Computed properties of MgCu4O5 (P63mc)

MgCu4O5 was modelled from MgZn4O5 (P3m1) by rearranging the Mg and Zn atoms into a pattern of space group P63mc, then replacing Zn by Cu.

Method
The geometry is from PBEsol (VASP, 520 eV cutoff) under symmetry constraints. Values from the machine-learned potential SevenNet-l3i5 follow a separate relaxation.

Computing times, on virtual CPUs of a shared server
Method | k-points | One run
PBEsol (VASP) | 11×11×1 | 16 min on 6 CPUs
SevenNet-l3i5 | n/a | 1.1 s on 1 CPU
One run is the wall time to compute the 20-atom cell from scratch, at fixed geometry with those k-points, plus any analysis of its bands, orbitals and charges, which differs between methods.

The density of states is a broadened average over interpolated bands, and can be 20% or more from the value at the Fermi level itself. The orbitals' densities at the program's own Fermi level add up to more than the PBEsol density of states. Two such values in three are over 10% too low, and some by half. PBEsol often misses the gap of magnetic compounds like this one. The spins were started parallel, and another order may lie lower.

Properties
Property | PBEsol | SevenNet-l3i5
Formation energy (eV/atom) | −0.898 | −0.836
Spin moment per atom (μB) | 0.01 | n/a
Volume per atom (Å³) | 11.27 | 11.73
Bulk modulus (GPa) | n/a | 115
Density of states within 0.4 eV of E_F (states/eV per atom) | 0.92 | n/a

It has no band gap in PBEsol, and the states at the Fermi level are mainly Cu d and O p.

Stability
At 0 K, SevenNet-l3i5 finds no imaginary vibration in a supercell of 80 atoms.

Structure
data_MgCu4O5
_symmetry_space_group_name_H-M 'P63mc'
_symmetry_Int_Tables_number 186
_cell_length_a 3.159
_cell_length_b 3.159
_cell_length_c 26.094
_cell_angle_alpha 90
_cell_angle_beta 90
_cell_angle_gamma 120
loop_
_atom_site_label
_atom_site_fract_x
_atom_site_fract_y
_atom_site_fract_z
O1 0.6667 0.3333 0.4022
O2 0.6667 0.3333 0.2003
O3 0.6667 0.3333 0.0022
O4 0.3333 0.6667 0.3003
O5 0.3333 0.6667 0.1011
Mg1 0.6667 0.3333 0.2771
Cu1 0.6667 0.3333 0.0758
Cu2 0.6667 0.3333 0.4754
Cu3 0.3333 0.6667 0.3759
Cu4 0.3333 0.6667 0.1764